Ge2SSe (R3m)

Ge2SSe was built from Pb2SSe (Cm; itself made from PbS by substitution) by replacing Pb by Ge.

VASP relaxed the cell in LDA, with PBE PAW potentials (S, Ge_d, Se), a 500 eV cutoff, Gaussian smearing of 0.1 eV. That geometry also served for the hybrid HSE06@PBE (GPAW). A copy was also relaxed with the machine-learned potential MACE-MPA-0.

Computing times, on virtual CPUs of a shared server
Method | k-points | One run
LDA (VASP) | 12×12×12 | not given
HSE06@PBE (GPAW) | 7×7×7 | 6.3 min on 4 CPUs
MACE-MPA-0 | n/a | under 1 s on 1 CPU
One run is the wall time to compute the 4-atom cell from scratch, at fixed geometry with those k-points, plus any analysis of its bands, orbitals and charges, which differs between methods.

The formation energy's elemental references include the S8 molecule.

The crystal is trigonal (R3m). Its primitive cell in extended XYZ format, in Å:
4
Lattice="3.3055 -1.9084 -0.0006 3.3055 1.9084 -0.0006 -2.2025 0 6.3736" pbc="T T T"
S 0.197 0 4.734
Se 4.603 0 1.565
Ge 0.196 0 0.112
Ge 2.4 0 3.43

Ge has 3 S at 2.56 to 2.81 and 3 Se at 2.64 to 2.89 Å.

Property | Method and value
Band gap (eV) | HSE06@PBE gives 0.26
Formation energy (eV/atom) | LDA gives −0.288, MACE-MPA-0 gives −0.210
Volume per atom (Å³) | LDA gives 20.10, MACE-MPA-0 gives 22.30
Bulk modulus (GPa) | MACE-MPA-0 gives 39

At 0 K, MACE-MPA-0 finds no imaginary vibration in a supercell of 16 atoms.